Relaxed structures: Mg3Zn2O5

The outermost plane of Zn on both faces of a (100) film of Mg3Zn2O5 was replaced by Cu, Cd or Sn. The film has 30 atoms in its cell. They relaxed, at the in-plane lattice that an earlier step gave it.

A (100) film of Mg3Zn2O5, about 13 Å thick ({211} on the underlying cubic axes), relaxed in PBEsol:
30
Lattice="7.3352 0 0 0 3.0007 0 0 0 25.1129" pbc="T T F"
O 0.197 1.5 6.643
Zn 3.902 1.5 6.779
Mg 1.149 0 7.292
O 4.895 0 7.387
Mg 6.263 1.5 8.099
O 2.529 1.5 8.157
O 0.017 0 9.146
Mg 3.668 0 9.153
O 4.87 1.5 9.928
Zn 1.191 1.5 9.988
O 2.468 0 10.823
Zn 6.114 0 10.795
Mg 3.688 1.5 11.704
O 0.006 1.5 11.752
Mg 1.217 0 12.556
O 4.884 0 12.556
O 2.427 1.5 13.361
Mg 6.081 1.5 13.409
Zn 3.654 0 14.318
O 7.3 0 14.29
Zn 1.242 1.5 15.125
O 4.898 1.5 15.185
O 2.416 0 15.967
Mg 6.101 0 15.96
Mg 3.505 1.5 17.014
O 7.239 1.5 16.956
O 4.873 0 17.726
Mg 1.284 0 17.82
Zn 5.867 1.5 18.333
O 2.236 1.5 18.47

A (100) film of Mg3Zn2O5, about 13 Å thick ({211} on the underlying cubic axes), with Cu for the outermost Zn, spin-polarized, relaxed in PBEsol:
30
Lattice="7.3352 0 0 0 3.0007 0 0 0 24.8283" pbc="T T F"
O 0.203 1.5 6.548
Cu 3.934 1.5 6.672
Mg 1.203 0 7.193
O 4.9 0 7.25
O 2.487 1.5 8.035
Mg 6.221 1.5 7.991
O 0.009 0 8.997
Mg 3.663 0 8.994
Zn 1.195 1.5 9.85
O 4.866 1.5 9.79
O 2.469 0 10.688
Zn 6.111 0 10.658
O 0.006 1.5 11.604
Mg 3.687 1.5 11.558
Mg 1.217 0 12.414
O 4.884 0 12.414
O 2.427 1.5 13.224
Mg 6.082 1.5 13.27
O 7.3 0 14.141
Zn 3.658 0 14.171
Zn 1.238 1.5 14.978
O 4.903 1.5 15.038
O 2.424 0 15.831
Mg 6.105 0 15.834
Mg 3.548 1.5 16.838
O 7.281 1.5 16.793
Mg 1.23 0 17.636
O 4.868 0 17.579
Cu 5.834 1.5 18.156
O 2.23 1.5 18.28

A (100) film of Mg3Zn2O5, about 13 Å thick ({211} on the underlying cubic axes), with Cd for the outermost Zn, relaxed in PBEsol:
30
Lattice="7.3352 0 0 0 3.0007 0 0 0 24.8283" pbc="T T F"
Cd 3.83 1.5 6.22
O 0.185 1.5 6.505
Mg 1.159 0 7.253
O 4.918 0 7.325
Mg 6.184 1.5 7.988
O 2.474 1.5 8.06
Mg 3.662 0 8.973
O 7.333 0 8.993
O 4.866 1.5 9.805
Zn 1.204 1.5 9.852
O 2.467 0 10.69
Zn 6.103 0 10.658
O 0.007 1.5 11.598
Mg 3.686 1.5 11.556
Mg 1.217 0 12.414
O 4.884 0 12.414
O 2.426 1.5 13.23
Mg 6.082 1.5 13.272
O 7.302 0 14.138
Zn 3.666 0 14.17
Zn 1.229 1.5 14.976
O 4.902 1.5 15.023
O 2.435 0 15.835
Mg 6.106 0 15.855
Mg 3.584 1.5 16.84
O 7.295 1.5 16.768
O 4.85 0 17.504
Mg 1.274 0 17.575
O 2.248 1.5 18.323
Cd 5.938 1.5 18.608

A (100) film of Mg3Zn2O5, about 13 Å thick ({211} on the underlying cubic axes), with Sn for the outermost Zn, relaxed in PBEsol:
30
Lattice="7.3352 0 0 0 3.0007 0 0 0 24.8283" pbc="T T F"
Sn 4.049 1.5 6.128
O 0.059 1.5 6.544
Mg 1.085 0 7.053
O 4.943 0 7.34
O 2.626 1.5 7.794
Mg 6.267 1.5 8.094
Mg 3.645 0 8.918
O 0.059 0 9.059
O 4.871 1.5 9.79
Zn 1.195 1.5 9.873
O 2.475 0 10.633
Zn 6.101 0 10.683
Mg 3.696 1.5 11.528
O 0.003 1.5 11.646
Mg 1.217 0 12.414
O 4.884 0 12.414
O 2.431 1.5 13.183
Mg 6.072 1.5 13.301
Zn 3.668 0 14.145
O 7.293 0 14.195
Zn 1.238 1.5 14.955
O 4.898 1.5 15.039
O 2.374 0 15.769
Mg 6.124 0 15.91
Mg 3.501 1.5 16.734
O 7.143 1.5 17.034
O 4.825 0 17.488
Mg 1.348 0 17.776
O 2.374 1.5 18.285
Sn 5.719 1.5 18.701
